NbWReS6 (Cm)

The starting structure is that of WS2 (R3m), with 1/3 of the W replaced by Re and 1/3 of the W replaced by Nb in one ordered arrangement.

GPAW relaxed the cell in PBE+D3(BJ), with GPAW's PBE PAW data sets, plane waves to 500 eV, Gaussian smearing of 0.02 eV, D3(BJ) dispersion. A copy was also relaxed with the machine-learned potential MACE-MPA-0+D3(BJ).

Computing times, on virtual CPUs of a shared server
Method | k-points | One run
PBE+D3(BJ) (GPAW) | 8×8×8 | 6.2 min on 8 CPUs
MACE-MPA-0+D3(BJ) | n/a | under 1 s on 1 CPU
One run is the wall time to compute the 9-atom cell from scratch, at fixed geometry with those k-points, plus any analysis of its bands, orbitals and charges, which differs between methods.

Spin-orbit coupling is left out of the properties listed below, though the crystal holds Re and W. The formation energy's elemental references include the S8 molecule.

The crystal is monoclinic (Cm). Its primitive cell in fractional coordinates:
a, b, c = 3.173, 6.288, 8.391 Å; α, β, γ = 78.87°, 100.9°, 104.61°
S 0.2266 0.2609 0.1923
S 0.995 0.7404 0.2496
S 0.8942 0.2687 0.5197
S 0.6588 0.7356 0.5819
S 0.5632 0.2616 0.8648
S 0.3338 0.7453 0.9224
Nb 0.3342 0.0032 0.6652
W 0.6659 0 0.3317
Re 0.0032 0.0027 0.0036

Nb has 6 S at 2.44 to 2.45 Å; Re has 6 S at 2.37 to 2.40 Å; W has 6 S at 2.41 to 2.42 Å.

Property | Method and value
Band gap (eV) | PBE+D3(BJ) gives 0.58
Formation energy (eV/atom) | PBE+D3(BJ) gives −0.999, MACE-MPA-0+D3(BJ) gives −0.899
Volume per atom (Å³) | PBE+D3(BJ) gives 17.47, MACE-MPA-0+D3(BJ) gives 18.18
Bulk modulus (GPa) | MACE-MPA-0+D3(BJ) gives 58
Harmonic-mean hole mass (m_e) | PBE+D3(BJ) gives 0.71

In PBE+D3(BJ) the gap is indirect; the conduction edge is mainly Re d.

At 0 K, MACE-MPA-0+D3(BJ) finds it unstable, with imaginary vibration in a supercell of 72 atoms (down to 109i cm⁻¹).